Ge3Cl4Br2 (P-3m1)

Ge3Cl4Br2 was derived from Sn3Cl4Br2 (P-3m1) by replacing Sn by Ge.

The geometry is from r2SCAN+rVV10 (VASP, 500 eV cutoff) under symmetry constraints. Single-point runs followed with the hybrid HSE06 (PySCF) and GLLB-SC (GPAW). Values from rev-vdW-DF2 (VASP) follow a separate relaxation.

Computing times, on virtual CPUs of a shared Intel Xeon server
Method | k-points | One run
r2SCAN+rVV10 (VASP) | 7×7×2 | not given
rev-vdW-DF2 (VASP) | 7×7×2 | not given
GLLB-SC (GPAW) | 7×7×2 | 46 s on 2 CPUs
SCAN+rVV10 (VASP) | 7×7×2 | not given
HSEsol (VASP) | 4×4×1 | not given
HSE06 (PySCF) | 4×4×1 | not given
One run is the wall time to compute the 9-atom cell from scratch, at fixed geometry with those k-points, plus any analysis of its bands, orbitals and charges, which differs between methods.

A machine-learned potential finds that this structure, once disturbed, distorts and gains at least 6 meV per atom. The HSE06 k-mesh misses a band edge, which was reached by a step of 0.11 eV along the r2SCAN+rVV10 bands. The formation energy's elemental references include the Br2 molecule.

Property | Method and value
Band gap (eV) | r2SCAN+rVV10 gives 2.63, HSE06 gives 3.27, rev-vdW-DF2 gives 2.36, GLLB-SC gives 4.01
Formation energy (eV/atom) | r2SCAN+rVV10 gives −0.820, rev-vdW-DF2 gives −0.881
Volume per atom (Å³) | r2SCAN+rVV10 gives 26.49, rev-vdW-DF2 gives 26.88
Harmonic-mean electron mass (m_e) | r2SCAN+rVV10 gives 0.564, rev-vdW-DF2 gives 0.518, GLLB-SC gives 0.592

In r2SCAN+rVV10 the gap is indirect; the valence edge is mainly Cl p, Br p and Ge s; the conduction edge is mainly Ge p.

{"space_group": "P-3m1 (No. 164)", "abc_angstrom": [3.911, 3.911, 17.999], "angles": [90, 90, 120], "sites": [["Cl", "2c", 0, 0, 0.2404], ["Cl", "2d", 0.3333, 0.6667, 0.0805], ["Br", "2d", 0.6667, 0.3333, 0.4126], ["Ge", "1a", 0, 0, 0], ["Ge", "2d", 0.3333, 0.6667, 0.3206]]}